Crystal record: Ca2NiAlO5 (Ima2)

The starting structure is Materials Project mp-1257498.

Method
VASP relaxed the atoms and the lattice in PBE+U, with PBE PAW potentials (O, Al, Ca_pv, Ni_pv), a 520 eV cutoff, Gaussian smearing of 0.05 eV, U = 6.2 eV on Ni d and 5×5×5 k-points along the computed cell's own vectors. r2SCAN was run once at that geometry, with no U, from the same starting spins. The spins are collinear and spin–orbit coupling is left out, so no moment has an orbital part. An atom's moment is the part within a sphere round it, so the atoms' moments needn't add up to the cell's. In a test, such moments on V to Ni lay typically 0.2 to 0.4 μB from measured ordered moments. In a test, a search of spin orders like the one below ended with antiparallel spins for three in four known antiferromagnets, and with parallel ones for seven in eight ferromagnets.

Computing times, on virtual CPUs of a shared server
Method | k-points | Work | Runs | Total CPU time
PBE+U (VASP) | 5×5×5 | 1 cell of 18 atoms, relaxed | 8 | 6.1 h
r2SCAN (VASP) | 5×5×5 | 1 cell of 18 atoms, fixed geometry | 1 | 43 min
A total includes any relaxation, mostly from another method's geometry, and further runs for band edges, spin states, other properties or references, whose cells and meshes can differ.

In a metal, r2SCAN tends to overstate moments. The PBE+U formation energy is against the pure elements, each relaxed by the same method but with no U on Ni. It includes the fitted corrections of Wang et al. (2021) that the Materials Project uses: −0.687 eV for each O and −2.541 eV for each Ni. In a test on known compounds, such values lay typically 0.05 eV per atom from measured enthalpies, and over 0.18 in one case of ten. It doesn't show whether the crystal is stable against other compounds.

Structure
The crystal is orthorhombic (Ima2). Its 18-atom cell in POSCAR format:
Ca2NiAlO5
1.0
0 0 5.2301
0 5.6874 0
-7.2393 2.8437 2.615
O Al Ca Ni
10 2 4 2
Direct
0.3687 0.8914 0.5
0.8687 0.1086 0.5
0.3824 0.4244 0.2932
0.6757 0.5756 0.7068
0.8824 0.7824 0.2932
0.1757 0.2176 0.7068
0.77 0.7719 0.9649
0.7349 0.2281 0.0351
0.2349 0.2367 0.0351
0.27 0.7633 0.9649
0.7083 0.8289 0.5
0.2083 0.1711 0.5
0.8861 0.4267 0.2183
0.6044 0.145 0.7817
0.1044 0.5733 0.7817
0.3861 0.855 0.2183
0.5063 0.5 0
0.0063 0 0

Spin moments in μB, in the same order of atoms:
PBE+U: 0.00 0.00 −0.03 −0.03 −0.03 −0.03 −0.19 −0.19 −0.19 −0.19 0.00 0.00 0.01 0.01 0.01 0.01 1.49 1.49
r2SCAN: 0.00 0.00 0.02 0.02 0.02 0.02 −0.07 −0.07 −0.07 −0.07 0.00 0.00 0.00 0.00 0.00 0.00 1.09 1.09

Results
Net spin moment of the 18-atom cell: PBE+U gives 2.00 μB, r2SCAN gives 2.00 μB
Formation energy: PBE+U gives −2.742 eV/atom
Volume: PBE+U gives 11.96 Å³ per atom

In PBE+U the state given has parallel spins, and no gap or one of under 0.1 eV. Its spins started with sizes of 1 μB on Ni. The crystal was first relaxed from a start with parallel spins, and one other pattern of signs was then tried at that geometry. The first state is the one given. The other had antiparallel spins that cancel, and lay 265 meV per atom of Ni above it. An order that wasn't tried may lie lower. The relaxation kept the symmetry of the atoms and their starting spins. Any distortions of under 0.02 Å were then averaged out.